Relaxed structures: LiMg6MnO8

Biaxial strain was applied to LiMg6MnO8 in the (100) plane. Positive strain is tensile. The atoms and the rest of the lattice relaxed, so that the only stress is the imposed one.

LiMg6MnO8 (P4/mmm), spin-polarized, relaxed in PBEsol:
{"group": "P4/mmm", "cell": {"a": 4.196, "c": 8.399}, "sites": [["Li", "1b", 0, 0, 0.5], ["Mg", "1c", 0.5, 0.5, 0], ["Mg", "1d", 0.5, 0.5, 0.5], ["Mg", "4i", 0, 0.5, 0.2608], ["Mn", "1a", 0, 0, 0], ["O", "2e", 0, 0.5, 0.5], ["O", "2f", 0, 0.5, 0], ["O", "2g", 0, 0, 0.2272], ["O", "2h", 0.5, 0.5, 0.2465]]}

LiMg6MnO8 (P4/mmm), -2% biaxial strain in the (100) plane, spin-polarized, relaxed in PBEsol:
{"group": "Pmmm", "cell": {"a": 4.113, "b": 4.256, "c": 8.231}, "sites": [["Li", "1c", 0, 0, 0.5], ["Mg", "1f", 0.5, 0.5, 0], ["Mg", "1h", 0.5, 0.5, 0.5], ["Mg", "2r", 0, 0.5, 0.2596], ["Mg", "2s", 0.5, 0, 0.2611], ["Mn", "1a", 0, 0, 0], ["O", "1b", 0.5, 0, 0], ["O", "1d", 0.5, 0, 0.5], ["O", "1e", 0, 0.5, 0], ["O", "1g", 0, 0.5, 0.5], ["O", "2q", 0, 0, 0.2298], ["O", "2t", 0.5, 0.5, 0.2462]]}

LiMg6MnO8 (P4/mmm), -1% biaxial strain in the (100) plane, spin-polarized, relaxed in PBEsol:
{"group": "Pmmm", "cell": {"a": 4.154, "b": 4.226, "c": 8.315}, "sites": [["Li", "1c", 0, 0, 0.5], ["Mg", "1f", 0.5, 0.5, 0], ["Mg", "1h", 0.5, 0.5, 0.5], ["Mg", "2r", 0, 0.5, 0.2602], ["Mg", "2s", 0.5, 0, 0.261], ["Mn", "1a", 0, 0, 0], ["O", "1b", 0.5, 0, 0], ["O", "1d", 0.5, 0, 0.5], ["O", "1e", 0, 0.5, 0], ["O", "1g", 0, 0.5, 0.5], ["O", "2q", 0, 0, 0.2285], ["O", "2t", 0.5, 0.5, 0.2463]]}

LiMg6MnO8 (P4/mmm), +1% biaxial strain in the (100) plane, spin-polarized, relaxed in PBEsol:
{"group": "Pmmm", "cell": {"a": 4.169, "b": 4.238, "c": 8.483}, "sites": [["Li", "1c", 0, 0, 0.5], ["Mg", "1f", 0.5, 0.5, 0], ["Mg", "1h", 0.5, 0.5, 0.5], ["Mg", "2r", 0, 0.5, 0.2606], ["Mg", "2s", 0.5, 0, 0.2614], ["Mn", "1a", 0, 0, 0], ["O", "1b", 0.5, 0, 0], ["O", "1d", 0.5, 0, 0.5], ["O", "1e", 0, 0.5, 0], ["O", "1g", 0, 0.5, 0.5], ["O", "2q", 0, 0, 0.2259], ["O", "2t", 0.5, 0.5, 0.2466]]}

LiMg6MnO8 (P4/mmm), +2% biaxial strain in the (100) plane, spin-polarized, relaxed in PBEsol:
{"group": "Pmmm", "cell": {"a": 4.141, "b": 4.28, "c": 8.567}, "sites": [["Li", "1c", 0, 0, 0.5], ["Mg", "1f", 0.5, 0.5, 0], ["Mg", "1h", 0.5, 0.5, 0.5], ["Mg", "2r", 0, 0.5, 0.2603], ["Mg", "2s", 0.5, 0, 0.2621], ["Mn", "1a", 0, 0, 0], ["O", "1b", 0.5, 0, 0], ["O", "1d", 0.5, 0, 0.5], ["O", "1e", 0, 0.5, 0], ["O", "1g", 0, 0.5, 0.5], ["O", "2q", 0, 0, 0.2246], ["O", "2t", 0.5, 0.5, 0.2468]]}

LiMg6MnO8 (P4/mmm), +2% biaxial strain in the (100) plane, other dimensions held, spin-polarized, relaxed in PBEsol:
{"group": "Pmmm", "cell": {"a": 4.196, "b": 4.28, "c": 8.567}, "sites": [["Li", "1c", 0, 0, 0.5], ["Mg", "1f", 0.5, 0.5, 0], ["Mg", "1h", 0.5, 0.5, 0.5], ["Mg", "2r", 0, 0.5, 0.2604], ["Mg", "2s", 0.5, 0, 0.2614], ["Mn", "1a", 0, 0, 0], ["O", "1b", 0.5, 0, 0], ["O", "1d", 0.5, 0, 0.5], ["O", "1e", 0, 0.5, 0], ["O", "1g", 0, 0.5, 0.5], ["O", "2q", 0, 0, 0.2244], ["O", "2t", 0.5, 0.5, 0.2469]]}
